Relaxed structures: Pd4CuSn

Films of Pd4CuSn with (010) faces were cut to different thicknesses. Each has the bulk's composition, and bare surfaces. Indices refer to the conventional cell of the ordered crystal (C2/m). The in-plane lattice was held at the bulk's, and all atoms relaxed.

The (010) surface of Pd4CuSn (C2/m), 4.3 Å film, relaxed in r2SCAN:
6
Lattice="4.6549 0.0164 0 -1.2027 4.517 0 0 0 15.8113" pbc="T T F"
Pd 0 0 6.55
Pd 1.726 2.267 6.551
Sn 2.327 0.008 7.906
Cu -0.601 2.258 7.906
Pd 0 0 9.262
Pd 1.726 2.267 9.26

The (010) surface of Pd4CuSn (C2/m), 4.3 Å film, relaxed in PBEsol:
6
Lattice="4.6314 0.0003 0 -1.2122 4.4914 0 0 0 15.8113" pbc="T T F"
Pd 0 0 6.56
Pd 1.71 2.246 6.562
Sn 2.316 0 7.906
Cu -0.606 2.246 7.906
Pd 1.71 2.246 9.249
Pd 0 0 9.251

The (010) surface of Pd4CuSn (C2/m), 8.6 Å film, relaxed in r2SCAN:
12
Lattice="4.6549 0.0164 0 -1.2027 4.517 0 0 0 20.1037" pbc="T T F"
Pd 0 0 6.549
Pd 1.726 2.267 6.542
Sn 2.327 0.008 7.878
Cu -0.601 2.258 7.928
Pd 0 0 9.312
Pd 1.726 2.267 9.282
Pd 2.327 0.008 10.822
Pd -0.601 2.258 10.792
Cu 0 0 12.176
Sn 1.726 2.267 12.226
Pd 2.327 0.008 13.561
Pd -0.601 2.258 13.555

The (010) surface of Pd4CuSn (C2/m), 12.9 Å film, relaxed in r2SCAN:
18
Lattice="4.6549 0.0164 0 -1.2027 4.517 0 0 0 24.3961" pbc="T T F"
Pd 0 0 6.524
Pd 1.726 2.267 6.512
Sn 2.327 0.008 7.841
Cu -0.601 2.258 7.894
Pd 0 0 9.29
Pd 1.726 2.267 9.255
Pd 2.327 0.008 10.811
Pd -0.601 2.258 10.785
Cu 0 0 12.198
Sn 1.726 2.267 12.198
Pd 2.327 0.008 13.585
Pd -0.601 2.258 13.611
Pd 0 0 15.106
Pd 1.726 2.267 15.142
Cu -0.601 2.258 16.502
Sn 2.327 0.008 16.555
Pd 0 0 17.872
Pd 1.726 2.267 17.884

The (010) surface of Pd4CuSn (C2/m), 12.9 Å film, relaxed in PBEsol:
18
Lattice="4.6314 0.0003 0 -1.2122 4.4914 0 0 0 24.3961" pbc="T T F"
Pd 0 0 6.582
Pd 1.71 2.246 6.567
Sn 2.316 0 7.881
Cu -0.606 2.246 7.939
Pd 0 0 9.33
Pd 1.71 2.246 9.289
Pd 2.316 0 10.82
Pd -0.606 2.246 10.792
Cu 0 0 12.198
Sn 1.71 2.246 12.198
Pd 2.316 0 13.576
Pd -0.606 2.246 13.604
Pd 0 0 15.066
Pd 1.71 2.246 15.107
Sn 2.316 0 16.516
Cu -0.606 2.246 16.457
Pd 0 0 17.814
Pd 1.71 2.246 17.829

The (010) surface of Pd4CuSn (C2/m), 17.2 Å film, relaxed in r2SCAN:
24
Lattice="4.6549 0.0164 0 -1.2027 4.517 0 0 0 28.6885" pbc="T T F"
Pd 0 0 6.51
Pd 1.726 2.267 6.497
Sn 2.327 0.008 7.825
Cu -0.601 2.258 7.881
Pd 1.726 2.267 9.235
Pd 0 0 9.274
Pd 2.327 0.008 10.794
Pd -0.601 2.258 10.771
Cu 0 0 12.172
Sn 1.726 2.267 12.17
Pd 2.327 0.008 13.566
Pd -0.601 2.258 13.593
Pd 0 0 15.095
Pd 1.726 2.267 15.123
Sn 2.327 0.008 16.519
Cu -0.601 2.258 16.517
Pd 0 0 17.917
Pd 1.726 2.267 17.895
Pd -0.601 2.258 19.415
Pd 2.327 0.008 19.453
Cu 0 0 20.808
Sn 1.726 2.267 20.864
Pd 2.327 0.008 22.192
Pd -0.601 2.258 22.179

The (010) surface of Pd4CuSn (C2/m), 17.2 Å film, relaxed in PBEsol:
24
Lattice="4.6314 0.0003 0 -1.2122 4.4914 0 0 0 28.6885" pbc="T T F"
Pd 0 0 6.585
Pd 1.71 2.246 6.569
Sn 2.316 0 7.883
Cu -0.606 2.246 7.944
Pd 0 0 9.334
Pd 1.71 2.246 9.289
Pd 2.316 0 10.823
Pd -0.606 2.246 10.799
Cu 0 0 12.194
Sn 1.71 2.246 12.191
Pd 2.316 0 13.577
Pd -0.606 2.246 13.608
Pd 0 0 15.08
Pd 1.71 2.246 15.111
Sn 2.316 0 16.497
Cu -0.606 2.246 16.494
Pd 0 0 17.89
Pd 1.71 2.246 17.866
Pd 2.316 0 19.399
Pd -0.606 2.246 19.354
Cu 0 0 20.744
Sn 1.71 2.246 20.805
Pd 2.316 0 22.119
Pd -0.606 2.246 22.103
